Relaxed structures: In3P2As

In In3P2As, every P atom was replaced by N or Sb. Each began in the structure of In3P2As, and the atoms and the lattice relaxed within its symmetry.

In3P2As (I4/mmm), relaxed in PBEsol (GPAW):
{"group": "I4/mmm", "cell": {"a": 3.903, "c": 16.573}, "sites": [["As", "2a", 0, 0, 0], ["In", "2b", 0, 0, 0.5], ["In", "4e", 0, 0, 0.1704], ["P", "4e", 0, 0, 0.3337]]}

In3P2As (I4/mmm), relaxed in AM05 (VASP):
{"group": "I4/mmm", "cell": {"a": 3.905, "c": 16.584}, "sites": [["As", "2a", 0, 0, 0], ["In", "2b", 0, 0, 0.5], ["In", "4e", 0, 0, 0.1706], ["P", "4e", 0, 0, 0.3337]]}

In3N2As (I4/mmm), unstable to distortion according to a learned potential, relaxed in r2SCAN (VASP):
{"group": "I4/mmm", "cell": {"a": 3.647, "c": 14.824}, "sites": [["As", "2a", 0, 0, 0], ["In", "2b", 0, 0, 0.5], ["In", "4e", 0, 0, 0.1811], ["N", "4e", 0, 0, 0.3279]]}

In3N2As (I4/mmm), unstable to distortion according to a learned potential, relaxed in PBEsol (GPAW):
{"group": "I4/mmm", "cell": {"a": 3.632, "c": 14.732}, "sites": [["As", "2a", 0, 0, 0], ["In", "2b", 0, 0, 0.5], ["In", "4e", 0, 0, 0.1811], ["N", "4e", 0, 0, 0.3286]]}

In3N2As (I4/mmm), unstable to distortion according to a learned potential, relaxed in AM05 (VASP):
{"group": "I4/mmm", "cell": {"a": 3.637, "c": 14.751}, "sites": [["As", "2a", 0, 0, 0], ["In", "2b", 0, 0, 0.5], ["In", "4e", 0, 0, 0.1811], ["N", "4e", 0, 0, 0.3285]]}

In3Sb2As (I4/mmm), unstable to distortion according to a learned potential, relaxed in r2SCAN (VASP):
{"group": "I4/mmm", "cell": {"a": 4.222, "c": 17.883}, "sites": [["As", "2a", 0, 0, 0], ["In", "2b", 0, 0, 0.5], ["In", "4e", 0, 0, 0.1573], ["Sb", "4e", 0, 0, 0.3324]]}

In3Sb2As (I4/mmm), unstable to distortion according to a learned potential, relaxed in PBEsol (GPAW):
{"group": "I4/mmm", "cell": {"a": 4.179, "c": 17.729}, "sites": [["As", "2a", 0, 0, 0], ["In", "2b", 0, 0, 0.5], ["In", "4e", 0, 0, 0.1574], ["Sb", "4e", 0, 0, 0.3311]]}

In3Sb2As (I4/mmm), unstable to distortion according to a learned potential, relaxed in AM05 (VASP):
{"group": "I4/mmm", "cell": {"a": 4.188, "c": 17.768}, "sites": [["As", "2a", 0, 0, 0], ["In", "2b", 0, 0, 0.5], ["In", "4e", 0, 0, 0.1569], ["Sb", "4e", 0, 0, 0.3308]]}
